Cubic Cr3Ir20C6 from first principles

The starting structure is that of Mn3Co20B6 (Fm-3m), with Mn replaced by Cr, Co replaced by Ir, and B replaced by C.

VASP relaxed the atoms and the lattice in PBE, with PBE PAW potentials (C, Cr_pv, Ir), a 520 eV cutoff, Gaussian smearing of 0.1 eV and 4×4×4 k-points along the computed cell's own vectors. The spins are collinear and spin–orbit coupling is left out, so no moment has an orbital part. An atom's moment is the part within a sphere round it, so the atoms' moments needn't add up to the cell's. In a test, such moments on V to Ni lay typically 0.2 to 0.4 μB from measured ordered moments. In a test, a search of spin orders like the one below ended with antiparallel spins for three in four known antiferromagnets, and with parallel ones for seven in eight ferromagnets.

Computing times, on virtual CPUs of a shared server
Method | k-points | Work | Runs | Total CPU time
PBE (VASP) | 4×4×4 | 1 cell of 29 atoms, relaxed | 6 | 2.9 h
A total includes any relaxation, mostly from another method's geometry, and further runs for band edges, spin states, other properties or references, whose cells and meshes can differ.

A machine-learned potential finds that the relaxed structure, once disturbed, distorts and gains about 96 meV per atom or more. The PBE formation energy is against the pure elements, each relaxed by the same method, and has no fitted corrections. In a test on known compounds, such values lay typically 0.05 eV per atom from measured enthalpies, and over 0.18 in one case of ten.

The crystal is cubic (Fm-3m). Its 29-atom cell in JSON:
{"lattice_angstrom": [[0.0, 5.7011, 5.7011], [5.7011, 0.0, 5.7011], [5.7011, 5.7011, 0.0]], "species": ["C", "C", "C", "C", "C", "C", "Cr", "Cr", "Cr", "Ir", "Ir", "Ir", "Ir", "Ir", "Ir", "Ir", "Ir", "Ir", "Ir", "Ir", "Ir", "Ir", "Ir", "Ir", "Ir", "Ir", "Ir", "Ir", "Ir"], "fractional": [[0.7327, 0.7327, 0.2673], [0.2673, 0.7327, 0.2673], [0.7327, 0.2673, 0.2673], [0.2673, 0.2673, 0.7327], [0.7327, 0.2673, 0.7327], [0.2673, 0.7327, 0.7327], [0.0, 0.0, 0.0], [0.75, 0.75, 0.75], [0.25, 0.25, 0.25], [0.6213, 0.6213, 0.1362], [0.6213, 0.1362, 0.6213], [0.1362, 0.6213, 0.6213], [0.6213, 0.6213, 0.6213], [0.3787, 0.3787, 0.8638], [0.3787, 0.8638, 0.3787], [0.8638, 0.3787, 0.3787], [0.3787, 0.3787, 0.3787], [0.0, 0.0, 0.334], [0.666, 0.0, 0.334], [0.0, 0.666, 0.334], [0.666, 0.334, 0.0], [0.0, 0.334, 0.0], [0.0, 0.334, 0.666], [0.334, 0.666, 0.0], [0.334, 0.0, 0.666], [0.334, 0.0, 0.0], [0.0, 0.0, 0.666], [0.0, 0.666, 0.0], [0.666, 0.0, 0.0]]}

Spin moments in μB, in the same order of atoms:
PBE: 0.00 0.00 0.00 0.00 0.00 0.00 2.00 2.55 2.55 −0.08 −0.08 −0.08 −0.08 −0.08 −0.08 −0.08 −0.08 −0.10 −0.10 −0.10 −0.10 −0.10 −0.10 −0.10 −0.10 −0.10 −0.10 −0.10 −0.10

Net spin moment of the 29-atom cell: PBE gives 5.63 μB
Formation energy: PBE gives 0.580 eV/atom
Volume: PBE gives 12.78 Å³ per atom

In PBE the state given has parallel spins, and no gap or one of under 0.1 eV. Its spins started with sizes of 3 μB on Cr. The crystal was first relaxed from a start with parallel spins, and two other patterns of signs were then tried at that geometry. The first state is the one given. The nearest other had antiparallel spins that don't cancel, with a net moment of 0.90 μB for this cell, and lay 18 meV per atom of Cr above it. An order that wasn't tried may lie lower. The relaxation kept the symmetry of the atoms and their starting spins. Any distortions of under 0.02 Å were then averaged out.

As the formation energy is positive, the crystal is unstable against its elements in this method.